Relaxed structures: CdHgZn2S4

In CdHgZn2S4, every Zn atom was replaced by Be, Mn or Sn. Each began in the structure of CdHgZn2S4, and the atoms and the lattice relaxed within its symmetry.

CdHgZn2S4 (I-42m), relaxed in r2SCAN (VASP):
{"group": "I-42m", "cell": {"a": 5.601, "c": 11.471}, "sites": [["Cd", "2a", 0, 0, 0], ["Hg", "2b", 0, 0, 0.5], ["S", "8i", 0.2482, 0.2482, 0.1392], ["Zn", "4d", 0, 0.5, 0.25]]}

CdHgZn2S4 (I-42m), relaxed in PBEsol (GPAW):
{"group": "I-42m", "cell": {"a": 5.562, "c": 11.362}, "sites": [["Cd", "2b", 0, 0, 0.5], ["Hg", "2a", 0, 0, 0], ["S", "8i", 0.2474, 0.2474, 0.6388], ["Zn", "4d", 0, 0.5, 0.25]]}

CdHgBe2S4 (I-42m), relaxed in PBEsol (GPAW):
{"group": "I-42m", "cell": {"a": 5.218, "c": 11.193}, "sites": [["Be", "4d", 0, 0.5, 0.25], ["Cd", "2b", 0, 0, 0.5], ["Hg", "2a", 0, 0, 0], ["S", "8i", 0.2474, 0.2474, 0.6517]]}

CdHgMn2S4 (I-42m), spin-polarized, relaxed in PBEsol (GPAW):
{"group": "I-42m", "cell": {"a": 5.7, "c": 11.311}, "sites": [["Cd", "2b", 0, 0, 0.5], ["Hg", "2a", 0, 0, 0], ["Mn", "4d", 0, 0.5, 0.25], ["S", "8i", 0.2473, 0.2473, 0.6359]]}

CdHgSn2S4 (I-42m), unstable to distortion according to a learned potential, relaxed in PBEsol (GPAW):
{"group": "I-42m", "cell": {"a": 6.048, "c": 12.607}, "sites": [["Cd", "2b", 0, 0, 0.5], ["Hg", "2a", 0, 0, 0], ["S", "8i", 0.2476, 0.2476, 0.6107], ["Sn", "4d", 0, 0.5, 0.25]]}

CdHgSn2S4 (Fmm2), held on the lattice of CdHgZn2S4, relaxed in r2SCAN (VASP):
{"group": "Fmm2", "cell": {"a": 7.922, "b": 7.922, "c": 11.467}, "sites": [["Cd", "4a", 0, 0, 0.1213], ["Hg", "4a", 0, 0, 0.8408], ["S", "8c", 0, 0.1881, 0.6318], ["S", "8d", 0.1292, 0, 0.3383], ["Sn", "8b", 0.25, 0.25, 0.4813]]}

CdHgSn2S4 (Fmm2), held on the lattice of CdHgZn2S4, relaxed in PBEsol (GPAW):
{"group": "Fmm2", "cell": {"a": 7.868, "b": 7.869, "c": 11.362}, "sites": [["Cd", "4a", 0, 0, 0.8463], ["Hg", "4a", 0, 0, 0.1259], ["S", "8c", 0, 0.1328, 0.6291], ["S", "8d", 0.185, 0, 0.3325], ["Sn", "8b", 0.25, 0.25, 0.4849]]}
